Relaxed structures: NbRu2Al3

Shear strain was applied to NbRu2Al3 between [001] and [100]. The strain is the decrease of the right angle between them, in hundredths of a radian. Indices refer to the conventional cell of the ordered crystal (P4/mmm). Only the atoms relaxed in the strained cells.

NbRu2Al3 (P4/mmm), relaxed in MS-PBEl (VASP):
{"group": "P4/mmm", "cell": {"a": 2.987, "c": 9.727}, "sites": [["Al", "1d", 0.5, 0.5, 0.5], ["Al", "2h", 0.5, 0.5, 0.2025], ["Nb", "1a", 0, 0, 0], ["Ru", "2g", 0, 0, 0.345]]}

NbRu2Al3 (P4/mmm), relaxed in WC (SIESTA):
{"group": "P4/mmm", "cell": {"a": 2.985, "c": 9.72}, "sites": [["Al", "1d", 0.5, 0.5, 0.5], ["Al", "2h", 0.5, 0.5, 0.2004], ["Nb", "1a", 0, 0, 0], ["Ru", "2g", 0, 0, 0.3443]]}

NbRu2Al3 (P4/mmm), +1.12% shear strain between [001] and [100], relaxed in r2SCAN (VASP):
{"group": "P2/m", "cell": {"a": 2.983, "b": 2.983, "c": 9.711, "beta": 90.64}, "sites": [["Al", "1h", 0.5, 0.5, 0.5], ["Al", "2n", 0.4982, 0.5, 0.2031], ["Nb", "1a", 0, 0, 0], ["Ru", "2m", 0.0001, 0, 0.6551]]}

NbRu2Al3 (P4/mmm), +1.12% shear strain between [001] and [100], relaxed in PBEsol (GPAW):
{"group": "P2/m", "cell": {"a": 2.974, "b": 2.973, "c": 9.701, "beta": 90.64}, "sites": [["Al", "1h", 0.5, 0.5, 0.5], ["Al", "2n", 0.4983, 0.5, 0.2008], ["Nb", "1a", 0, 0, 0], ["Ru", "2m", 0, 0, 0.6555]]}

NbRu2Al3 (P4/mmm), +1.12% shear strain between [001] and [100], relaxed in LDA (VASP):
{"group": "P2/m", "cell": {"a": 2.957, "b": 2.957, "c": 9.641, "beta": 90.64}, "sites": [["Al", "1h", 0.5, 0.5, 0.5], ["Al", "2n", 0.4981, 0.5, 0.2015], ["Nb", "1a", 0, 0, 0], ["Ru", "2m", 0.0001, 0, 0.6553]]}

NbRu2Al3 (P4/mmm), +1.12% shear strain between [001] and [100], relaxed in MS-PBEl (VASP):
{"group": "P2/m", "cell": {"a": 2.987, "b": 2.987, "c": 9.728, "beta": 90.64}, "sites": [["Al", "1h", 0.5, 0.5, 0.5], ["Al", "2n", 0.498, 0.5, 0.2025], ["Nb", "1a", 0, 0, 0], ["Ru", "2m", 0.0003, 0, 0.655]]}

NbRu2Al3 (P4/mmm), +1.12% shear strain between [001] and [100], relaxed in WC (SIESTA):
{"group": "P2/m", "cell": {"a": 2.985, "b": 2.985, "c": 9.72, "beta": 90.64}, "sites": [["Al", "1h", 0.5, 0.5, 0.5], ["Al", "2n", 0.4982, 0.5, 0.2004], ["Nb", "1a", 0, 0, 0], ["Ru", "2m", 0.0001, 0, 0.6557]]}

NbRu2Al3 (P4/mmm), +2.25% shear strain between [001] and [100], relaxed in r2SCAN (VASP):
{"group": "P2/m", "cell": {"a": 2.983, "b": 2.983, "c": 9.712, "beta": 91.29}, "sites": [["Al", "1h", 0.5, 0.5, 0.5], ["Al", "2n", 0.4963, 0.5, 0.2031], ["Nb", "1a", 0, 0, 0], ["Ru", "2m", 0.0002, 0, 0.6551]]}

NbRu2Al3 (P4/mmm), +2.25% shear strain between [001] and [100], relaxed in PBEsol (GPAW):
{"group": "P2/m", "cell": {"a": 2.974, "b": 2.973, "c": 9.701, "beta": 91.29}, "sites": [["Al", "1h", 0.5, 0.5, 0.5], ["Al", "2n", 0.4966, 0.5, 0.2008], ["Nb", "1a", 0, 0, 0], ["Ru", "2m", 0.0001, 0, 0.6555]]}

NbRu2Al3 (P4/mmm), +2.25% shear strain between [001] and [100], relaxed in LDA (VASP):
{"group": "P2/m", "cell": {"a": 2.957, "b": 2.957, "c": 9.642, "beta": 91.29}, "sites": [["Al", "1h", 0.5, 0.5, 0.5], ["Al", "2n", 0.4963, 0.5, 0.2016], ["Nb", "1a", 0, 0, 0], ["Ru", "2m", 0.0002, 0, 0.6553]]}

NbRu2Al3 (P4/mmm), +2.25% shear strain between [001] and [100], relaxed in MS-PBEl (VASP):
{"group": "P2/m", "cell": {"a": 2.988, "b": 2.987, "c": 9.728, "beta": 91.29}, "sites": [["Al", "1h", 0.5, 0.5, 0.5], ["Al", "2n", 0.4959, 0.5, 0.2026], ["Nb", "1a", 0, 0, 0], ["Ru", "2m", 0.0006, 0, 0.655]]}

NbRu2Al3 (P4/mmm), +2.25% shear strain between [001] and [100], relaxed in WC (SIESTA):
{"group": "P2/m", "cell": {"a": 2.985, "b": 2.985, "c": 9.721, "beta": 91.29}, "sites": [["Al", "1h", 0.5, 0.5, 0.5], ["Al", "2n", 0.4963, 0.5, 0.2005], ["Nb", "1a", 0, 0, 0], ["Ru", "2m", 0.0002, 0, 0.6557]]}

NbRu2Al3 (P4/mmm), +3.38% shear strain between [001] and [100], relaxed in r2SCAN (VASP):
{"group": "P2/m", "cell": {"a": 2.983, "b": 2.983, "c": 9.712, "beta": 91.94}, "sites": [["Al", "1h", 0.5, 0.5, 0.5], ["Al", "2n", 0.4944, 0.5, 0.2032], ["Nb", "1a", 0, 0, 0], ["Ru", "2m", 0.0003, 0, 0.6551]]}

NbRu2Al3 (P4/mmm), +3.38% shear strain between [001] and [100], relaxed in PBEsol (GPAW):
{"group": "P2/m", "cell": {"a": 2.974, "b": 2.973, "c": 9.702, "beta": 91.94}, "sites": [["Al", "1h", 0.5, 0.5, 0.5], ["Al", "2n", 0.4948, 0.5, 0.2008], ["Nb", "1a", 0, 0, 0], ["Ru", "2m", 0.0001, 0, 0.6555]]}

NbRu2Al3 (P4/mmm), +3.38% shear strain between [001] and [100], relaxed in LDA (VASP):
{"group": "P2/m", "cell": {"a": 2.957, "b": 2.957, "c": 9.643, "beta": 91.94}, "sites": [["Al", "1h", 0.5, 0.5, 0.5], ["Al", "2n", 0.4944, 0.5, 0.2016], ["Nb", "1a", 0, 0, 0], ["Ru", "2m", 0.0003, 0, 0.6553]]}

NbRu2Al3 (P4/mmm), +3.38% shear strain between [001] and [100], relaxed in MS-PBEl (VASP):
{"group": "P2/m", "cell": {"a": 2.988, "b": 2.987, "c": 9.729, "beta": 91.94}, "sites": [["Al", "1h", 0.5, 0.5, 0.5], ["Al", "2n", 0.4938, 0.5, 0.2026], ["Nb", "1a", 0, 0, 0], ["Ru", "2m", 0.0009, 0, 0.655]]}

NbRu2Al3 (P4/mmm), +3.38% shear strain between [001] and [100], relaxed in WC (SIESTA):
{"group": "P2/m", "cell": {"a": 2.986, "b": 2.985, "c": 9.721, "beta": 91.94}, "sites": [["Al", "1h", 0.5, 0.5, 0.5], ["Al", "2n", 0.4944, 0.5, 0.2005], ["Nb", "1a", 0, 0, 0], ["Ru", "2m", 0.0004, 0, 0.6557]]}
